Relaxed structures: VReFe4

Biaxial strain was applied to VReFe4 in the (001) plane. Positive strain is tensile. The atoms and the rest of the lattice relaxed, so that the only stress is the imposed one.

VReFe4 (F-43m), spin-polarized, relaxed in PBEsol (VASP):
{"group": "F-43m", "cell": {"a": 6.472}, "sites": [["Fe", "16e", 0.1254, 0.1254, 0.6254], ["Re", "4c", 0.25, 0.25, 0.25], ["V", "4a", 0, 0, 0]]}

VReFe4 (F-43m), spin-polarized, relaxed in LDA (our DFT code):
{"group": "F-43m", "cell": {"a": 6.413}, "sites": [["Fe", "16e", 0.1254, 0.1254, 0.3746], ["Re", "4d", 0.25, 0.25, 0.75], ["V", "4a", 0, 0, 0]]}

VReFe4 (F-43m), spin-polarized, relaxed in vdW-DF2 (VASP) (doubtful):
{"group": "F-43m", "cell": {"a": 6.696}, "sites": [["Fe", "16e", 0.1253, 0.1253, 0.3747], ["Re", "4d", 0.25, 0.25, 0.75], ["V", "4a", 0, 0, 0]]}

VReFe4 (F-43m), -2% biaxial strain in the (001) plane, spin-polarized, relaxed in PBEsol (VASP):
{"group": "I-4m2", "cell": {"a": 4.485, "c": 6.598}, "sites": [["Fe", "8i", 0, 0.2513, 0.3752], ["Re", "2d", 0, 0.5, 0.75], ["V", "2a", 0, 0, 0]]}

VReFe4 (F-43m), -2% biaxial strain in the (001) plane, spin-polarized, relaxed in LDA (our DFT code):
{"group": "I-4m2", "cell": {"a": 4.444, "c": 6.538}, "sites": [["Fe", "8i", 0, 0.2513, 0.3754], ["Re", "2d", 0, 0.5, 0.75], ["V", "2a", 0, 0, 0]]}

VReFe4 (F-43m), -2% biaxial strain in the (001) plane, spin-polarized, relaxed in r2SCAN (our DFT code) (doubtful):
{"group": "I-4m2", "cell": {"a": 4.635, "c": 6.76}, "sites": [["Fe", "8i", 0, 0.2494, 0.3754], ["Re", "2d", 0, 0.5, 0.75], ["V", "2a", 0, 0, 0]]}

VReFe4 (F-43m), -1% biaxial strain in the (001) plane, spin-polarized, relaxed in PBEsol (VASP):
{"group": "I-4m2", "cell": {"a": 4.53, "c": 6.533}, "sites": [["Fe", "8i", 0, 0.251, 0.3749], ["Re", "2d", 0, 0.5, 0.75], ["V", "2a", 0, 0, 0]]}

VReFe4 (F-43m), -1% biaxial strain in the (001) plane, spin-polarized, relaxed in LDA (our DFT code):
{"group": "I-4m2", "cell": {"a": 4.489, "c": 6.473}, "sites": [["Fe", "8i", 0, 0.251, 0.375], ["Re", "2d", 0, 0.5, 0.75], ["V", "2a", 0, 0, 0]]}

VReFe4 (F-43m), -1% biaxial strain in the (001) plane, spin-polarized, relaxed in r2SCAN (our DFT code) (doubtful):
{"group": "I-4m2", "cell": {"a": 4.682, "c": 6.738}, "sites": [["Fe", "8i", 0, 0.2503, 0.3749], ["Re", "2d", 0, 0.5, 0.75], ["V", "2a", 0, 0, 0]]}

VReFe4 (F-43m), +1% biaxial strain in the (001) plane, spin-polarized, relaxed in PBEsol (VASP):
{"group": "I-4m2", "cell": {"a": 4.622, "c": 6.415}, "sites": [["Fe", "8i", 0, 0.2504, 0.3744], ["Re", "2d", 0, 0.5, 0.75], ["V", "2a", 0, 0, 0]]}

VReFe4 (F-43m), +1% biaxial strain in the (001) plane, spin-polarized, relaxed in LDA (our DFT code):
{"group": "I-4m2", "cell": {"a": 4.58, "c": 6.355}, "sites": [["Fe", "8i", 0, 0.2504, 0.3744], ["Re", "2d", 0, 0.5, 0.75], ["V", "2a", 0, 0, 0]]}

VReFe4 (F-43m), +1% biaxial strain in the (001) plane, spin-polarized, relaxed in r2SCAN (our DFT code) (doubtful):
{"group": "I-4m2", "cell": {"a": 4.776, "c": 6.638}, "sites": [["Fe", "8i", 0, 0.2503, 0.3748], ["Re", "2d", 0, 0.5, 0.75], ["V", "2a", 0, 0, 0]]}

VReFe4 (F-43m), +2% biaxial strain in the (001) plane, spin-polarized, relaxed in PBEsol (VASP):
{"group": "I-4m2", "cell": {"a": 4.668, "c": 6.361}, "sites": [["Fe", "8i", 0, 0.25, 0.3741], ["Re", "2d", 0, 0.5, 0.75], ["V", "2a", 0, 0, 0]]}

VReFe4 (F-43m), +2% biaxial strain in the (001) plane, spin-polarized, relaxed in LDA (our DFT code):
{"group": "I-4m2", "cell": {"a": 4.625, "c": 6.301}, "sites": [["Fe", "8i", 0, 0.2501, 0.3741], ["Re", "2d", 0, 0.5, 0.75], ["V", "2a", 0, 0, 0]]}

VReFe4 (F-43m), +2% biaxial strain in the (001) plane, spin-polarized, relaxed in vdW-DF2 (VASP) (doubtful):
{"group": "I-4m2", "cell": {"a": 4.83, "c": 6.563}, "sites": [["Fe", "8i", 0, 0.2499, 0.3744], ["Re", "2d", 0, 0.5, 0.75], ["V", "2a", 0, 0, 0]]}

VReFe4 (F-43m), +2% biaxial strain in the (001) plane, spin-polarized, relaxed in r2SCAN (our DFT code) (doubtful):
{"group": "I-4m2", "cell": {"a": 4.824, "c": 6.593}, "sites": [["Fe", "8i", 0, 0.2501, 0.3748], ["Re", "2d", 0, 0.5, 0.75], ["V", "2a", 0, 0, 0]]}

VReFe4 (F-43m), +2% biaxial strain in the (001) plane, other dimensions held, spin-polarized, relaxed in PBEsol (VASP):
{"group": "I-4m2", "cell": {"a": 4.668, "c": 6.472}, "sites": [["Fe", "8i", 0, 0.2503, 0.3744], ["Re", "2d", 0, 0.5, 0.75], ["V", "2a", 0, 0, 0]]}

VReFe4 (F-43m), +2% biaxial strain in the (001) plane, other dimensions held, spin-polarized, relaxed in LDA (our DFT code):
{"group": "I-4m2", "cell": {"a": 4.625, "c": 6.413}, "sites": [["Fe", "8i", 0, 0.2505, 0.3744], ["Re", "2d", 0, 0.5, 0.75], ["V", "2a", 0, 0, 0]]}

VReFe4 (F-43m), +2% biaxial strain in the (001) plane, other dimensions held, spin-polarized, relaxed in r2SCAN (our DFT code) (doubtful):
{"group": "I-4m2", "cell": {"a": 4.824, "c": 6.688}, "sites": [["Fe", "8i", 0, 0.2502, 0.3748], ["Re", "2d", 0, 0.5, 0.75], ["V", "2a", 0, 0, 0]]}
